Relaxed structures: Ca4SnP

One point defect at a time was put into Ca4SnP: P vacancy; Sn vacancy; Ca-on-Sn antisite. The perfect cell has 24 atoms. Its lattice was held, and the atoms relaxed.

Ca4SnP (P4/mmm), relaxed in PBEsol:
{"group": "P4/mmm", "cell": {"a": 5.027, "c": 7.122}, "sites": [["Ca", "4i", 0, 0.5, 0.2636], ["P", "1d", 0.5, 0.5, 0.5], ["Sn", "1a", 0, 0, 0]]}

A neutral P vacancy in Ca4SnP (P4/mmm), 24-atom cell, relaxed in r2SCAN:
{"group": "I4/mmm", "cell": {"a": 10.149, "c": 14.379}, "sites": [["Ca", "16n", 0, 0.2481, 0.1175], ["Ca", "16n", 0, 0.2576, 0.3801], ["P", "2a", 0, 0, 0], ["P", "4c", 0, 0.5, 0], ["Sn", "8f", 0.25, 0.25, 0.25]]}

A neutral P vacancy in Ca4SnP (P4/mmm), 24-atom cell, relaxed in PBEsol:
{"group": "I4/mmm", "cell": {"a": 10.053, "c": 14.245}, "sites": [["Ca", "16n", 0, 0.2478, 0.1176], ["Ca", "16n", 0, 0.258, 0.3796], ["P", "2a", 0, 0, 0], ["P", "4c", 0, 0.5, 0], ["Sn", "8f", 0.25, 0.25, 0.25]]}

A neutral Sn vacancy in Ca4SnP (P4/mmm), 24-atom cell, relaxed in r2SCAN:
{"group": "I4/mmm", "cell": {"a": 10.149, "c": 14.379}, "sites": [["Ca", "16n", 0, 0.2475, 0.1327], ["Ca", "16n", 0, 0.2477, 0.3688], ["P", "8f", 0.25, 0.25, 0.25], ["Sn", "2b", 0, 0, 0.5], ["Sn", "4c", 0, 0.5, 0]]}

A neutral Sn vacancy in Ca4SnP (P4/mmm), 24-atom cell, relaxed in PBEsol:
{"group": "I4/mmm", "cell": {"a": 10.053, "c": 14.245}, "sites": [["Ca", "16n", 0, 0.2475, 0.1325], ["Ca", "16n", 0, 0.2478, 0.3687], ["P", "8f", 0.25, 0.25, 0.25], ["Sn", "2b", 0, 0, 0.5], ["Sn", "4c", 0, 0.5, 0]]}

A neutral Ca-on-Sn antisite in Ca4SnP (P4/mmm), 24-atom cell, relaxed in r2SCAN:
{"group": "I4/mmm", "cell": {"a": 10.149, "c": 14.379}, "sites": [["Ca", "2a", 0, 0, 0], ["Ca", "16n", 0, 0.2468, 0.371], ["Ca", "16n", 0, 0.2647, 0.1438], ["P", "8f", 0.25, 0.25, 0.25], ["Sn", "2b", 0, 0, 0.5], ["Sn", "4c", 0, 0.5, 0]]}

A neutral Ca-on-Sn antisite in Ca4SnP (P4/mmm), 24-atom cell, relaxed in PBEsol:
{"group": "I4/mmm", "cell": {"a": 10.053, "c": 14.245}, "sites": [["Ca", "2a", 0, 0, 0], ["Ca", "16n", 0, 0.2465, 0.3711], ["Ca", "16n", 0, 0.2649, 0.1437], ["P", "8f", 0.25, 0.25, 0.25], ["Sn", "2b", 0, 0, 0.5], ["Sn", "4c", 0, 0.5, 0]]}
